Relaxed structures: PbSiC2

In PbSiC2, a fraction x of the Si atoms was replaced by Ge. Every composition used one cell of 12 atoms with 3 of these sites, and the atoms and the lattice relaxed.

PbGeC2 (P3m1), relaxed in PBE:
{"group": "P3m1", "cell": {"a": 3.501, "c": 5.809}, "sites": [["C", "1b", "1/3", "2/3", 0.5997], ["C", "1c", "2/3", "1/3", 0.1559], ["Ge", "1c", "2/3", "1/3", 0.4951], ["Pb", "1b", "1/3", "2/3", 0.9993]]}
